Relaxed structures: Y3Sc2AlN6

Biaxial strain was applied to Y3Sc2AlN6 in the (0001) plane. Positive strain is tensile. The atoms and the rest of the lattice relaxed, so that the only stress is the imposed one.

Y3Sc2AlN6 (P3m1), -1% biaxial strain in the (0001) plane, relaxed in PBE (VASP):
{"group": "P3m1", "cell": {"a": 3.268, "c": 16.119}, "sites": [["Al", "1a", 0, 0, 0.8395], ["N", "1a", 0, 0, 0.0696], ["N", "1a", 0, 0, 0.591], ["N", "1b", "1/3", "2/3", 0.2499], ["N", "1b", "1/3", "2/3", 0.7706], ["N", "1c", "2/3", "1/3", 0.4105], ["N", "1c", "2/3", "1/3", 0.9097], ["Sc", "1a", 0, 0, 0.3298], ["Sc", "1b", "1/3", "2/3", 0.9886], ["Y", "1b", "1/3", "2/3", 0.5002], ["Y", "1c", "2/3", "1/3", 0.1593], ["Y", "1c", "2/3", "1/3", 0.6811]]}

Y3Sc2AlN6 (P3m1), -2% biaxial strain in the (0001) plane, relaxed in PBE (VASP):
{"group": "P3m1", "cell": {"a": 3.235, "c": 16.192}, "sites": [["Al", "1a", 0, 0, 0.8396], ["N", "1a", 0, 0, 0.0695], ["N", "1a", 0, 0, 0.591], ["N", "1b", "1/3", "2/3", 0.25], ["N", "1b", "1/3", "2/3", 0.7709], ["N", "1c", "2/3", "1/3", 0.4104], ["N", "1c", "2/3", "1/3", 0.9095], ["Sc", "1a", 0, 0, 0.3298], ["Sc", "1b", "1/3", "2/3", 0.9887], ["Y", "1b", "1/3", "2/3", 0.5002], ["Y", "1c", "2/3", "1/3", 0.1594], ["Y", "1c", "2/3", "1/3", 0.6812]]}

Y3Sc2AlN6 (P3m1), -3% biaxial strain in the (0001) plane, relaxed in PBE (VASP):
{"group": "P3m1", "cell": {"a": 3.202, "c": 16.266}, "sites": [["Al", "1a", 0, 0, 0.8396], ["N", "1a", 0, 0, 0.0693], ["N", "1a", 0, 0, 0.591], ["N", "1b", "1/3", "2/3", 0.25], ["N", "1b", "1/3", "2/3", 0.7712], ["N", "1c", "2/3", "1/3", 0.4102], ["N", "1c", "2/3", "1/3", 0.9093], ["Sc", "1a", 0, 0, 0.3299], ["Sc", "1b", "1/3", "2/3", 0.9887], ["Y", "1b", "1/3", "2/3", 0.5002], ["Y", "1c", "2/3", "1/3", 0.1594], ["Y", "1c", "2/3", "1/3", 0.6813]]}

Y3Sc2AlN6 (P3m1), -3% biaxial strain in the (0001) plane, other dimensions held, relaxed in PBE (VASP):
{"group": "P3m1", "cell": {"a": 3.202, "c": 16.045}, "sites": [["Al", "1a", 0, 0, 0.8398], ["N", "1a", 0, 0, 0.0691], ["N", "1a", 0, 0, 0.5911], ["N", "1b", "1/3", "2/3", 0.25], ["N", "1b", "1/3", "2/3", 0.7714], ["N", "1c", "2/3", "1/3", 0.4101], ["N", "1c", "2/3", "1/3", 0.9093], ["Sc", "1a", 0, 0, 0.3298], ["Sc", "1b", "1/3", "2/3", 0.9884], ["Y", "1b", "1/3", "2/3", 0.5002], ["Y", "1c", "2/3", "1/3", 0.1592], ["Y", "1c", "2/3", "1/3", 0.6815]]}
